Relaxed structures: BaS

In BaS, a fraction x of the S atoms was replaced by Te. Every composition used one cell of 8 atoms with 4 of these sites, and the atoms and the lattice relaxed.

BaS (Fm-3m), relaxed in optB88-vdW (SIESTA):
{"group": "Fm-3m", "cell": {"a": 6.425}, "sites": [["Ba", "4a", 0, 0, 0], ["S", "4b", 0, 0, 0.5]]}

Ba2TeS (P4/mmm), relaxed in LDA (Quantum ESPRESSO):
{"group": "P4/mmm", "cell": {"a": 4.675, "c": 6.619}, "sites": [["Ba", "1a", 0, 0, 0], ["Ba", "1d", 0.5, 0.5, 0.5], ["S", "1c", 0.5, 0.5, 0], ["Te", "1b", 0, 0, 0.5]]}

Ba2TeS (P4/mmm), relaxed in optB88-vdW (SIESTA):
{"group": "P4/mmm", "cell": {"a": 4.778, "c": 6.764}, "sites": [["Ba", "1a", 0, 0, 0], ["Ba", "1d", 0.5, 0.5, 0.5], ["S", "1c", 0.5, 0.5, 0], ["Te", "1b", 0, 0, 0.5]]}
